Crystal record: Cs2NiSb2 (Cmcm)

The starting structure is that of Cs2PdAs2 (Cmcm), with Pd replaced by Ni, and As replaced by Sb.

VASP relaxed the atoms and the lattice in PBE, with PBE PAW potentials (Ni_pv, Sb, Cs_sv), a 520 eV cutoff, Gaussian smearing of 0.1 eV and 4×4×4 k-points along the computed cell's own vectors. The spins are collinear and spin–orbit coupling is left out, so no moment has an orbital part. An atom's moment is the part within a sphere round it, so the atoms' moments needn't add up to the cell's.

Computing times, on virtual CPUs of a shared Intel Xeon server
Method | k-points | Work | Runs | Total CPU time
PBE (VASP) | 4×4×4 | 1 cell of 10 atoms, relaxed | 8 | 11 h
A total includes any relaxation, mostly from another method's geometry, and further runs for band edges, spin states, other properties or references, whose cells and meshes can differ.

The PBE formation energy is against the pure elements, each relaxed by the same method, and has no fitted corrections. In a test on known compounds, such values lay typically 0.05 eV per atom from measured enthalpies, and over 0.18 in one case of ten. It doesn't show whether the crystal is stable against other compounds.

Property | Method and value
Net spin moment of the 10-atom cell | PBE gives 0.00 μB
Formation energy | PBE gives −0.355 eV/atom
Volume | PBE gives 38.74 Å³ per atom

In PBE the state given has no atom with a moment of 0.1 μB or more, and a gap at the computed k-points. Its spins started with sizes of 1.5 μB on Ni. The crystal was first relaxed from a start with parallel spins, and two other patterns of signs were then tried at that geometry. Both ended with much the same moments as the first. An order that wasn't tried may lie lower. The relaxation kept the symmetry of the atoms and their starting spins. Any distortions of under 0.02 Å were then averaged out.

The crystal is orthorhombic, Cmcm (No. 63), with a = 7.843 Å, b = 14.829 Å, c = 6.661 Å. These and the sites are of the conventional cell, and the computed one has 10 atoms.

Element | Site | Position | Spin moment in PBE (μB)
Ni | 4a | 0, 0, 0 | 0.00
Sb | 8g | 0.1798, 0.0894, 1/4 | 0.00
Cs | 4c | 0, 0.2006, 3/4 | 0.00
Cs | 4c | 0, 0.3922, 1/4 | 0.00